Relaxed structures: SrZnAsH

In SrZnAsH, every Zn atom was replaced by Mg or Hg. Each began in the structure of SrZnAsH, and the atoms and the lattice relaxed within its symmetry.

SrZnAsH (P3m1), relaxed in PBEsol (Quantum ESPRESSO):
{"group": "P3m1", "cell": {"a": 4.186, "c": 4.712}, "sites": [["As", "1c", "2/3", "1/3", 0.5616], ["H", "1b", "1/3", "2/3", 0.084], ["Sr", "1a", 0, 0, 0.0037], ["Zn", "1b", "1/3", "2/3", 0.4484]]}

SrZnAsH (P3m1), relaxed in LDA (GPAW):
{"group": "P3m1", "cell": {"a": 4.139, "c": 4.657}, "sites": [["As", "1c", "2/3", "1/3", 0.5604], ["H", "1b", "1/3", "2/3", 0.0845], ["Sr", "1a", 0, 0, 0.0042], ["Zn", "1b", "1/3", "2/3", 0.4486]]}

SrZnAsH (P3m1), relaxed in revTPSS (VASP):
{"group": "P3m1", "cell": {"a": 4.206, "c": 4.723}, "sites": [["As", "1c", "2/3", "1/3", 0.5559], ["H", "1b", "1/3", "2/3", 0.0817], ["Sr", "1a", 0, 0, 0.0063], ["Zn", "1b", "1/3", "2/3", 0.4538]]}

SrMgAsH (P3m1), relaxed in PBEsol (Quantum ESPRESSO) (doubtful: it relaxed to a cell whose proportions differ from the given one's by over 8%):
{"group": "P3m1", "cell": {"a": 4.424, "c": 4.492}, "sites": [["As", "1c", "2/3", "1/3", 0.5341], ["H", "1b", "1/3", "2/3", 0.0354], ["Mg", "1b", "1/3", "2/3", 0.5085], ["Sr", "1a", 0, 0, 0.0197]]}

SrMgAsH (P3m1), relaxed in revTPSS (VASP):
{"group": "P3m1", "cell": {"a": 4.419, "c": 4.715}, "sites": [["As", "1c", "2/3", "1/3", 0.5514], ["H", "1b", "1/3", "2/3", 0.0608], ["Mg", "1b", "1/3", "2/3", 0.4779], ["Sr", "1a", 0, 0, 0.0077]]}

SrHgAsH (P3m1), relaxed in PBEsol (Quantum ESPRESSO):
{"group": "P3m1", "cell": {"a": 4.406, "c": 4.906}, "sites": [["As", "1c", "2/3", "1/3", 0.6058], ["H", "1b", "1/3", "2/3", 0.0625], ["Hg", "1b", "1/3", "2/3", 0.4416], ["Sr", "1a", 0, 0, 0.9878]]}

SrHgAsH (P3m1), relaxed in LDA (GPAW):
{"group": "P3m1", "cell": {"a": 4.365, "c": 4.836}, "sites": [["As", "1c", "2/3", "1/3", 0.6068], ["H", "1b", "1/3", "2/3", 0.0604], ["Hg", "1b", "1/3", "2/3", 0.4417], ["Sr", "1a", 0, 0, 0.9888]]}

SrHgAsH (P3m1), relaxed in revTPSS (VASP):
{"group": "P3m1", "cell": {"a": 4.438, "c": 4.956}, "sites": [["As", "1c", "2/3", "1/3", 0.596], ["H", "1b", "1/3", "2/3", 0.0571], ["Hg", "1b", "1/3", "2/3", 0.4511], ["Sr", "1a", 0, 0, 0.9935]]}
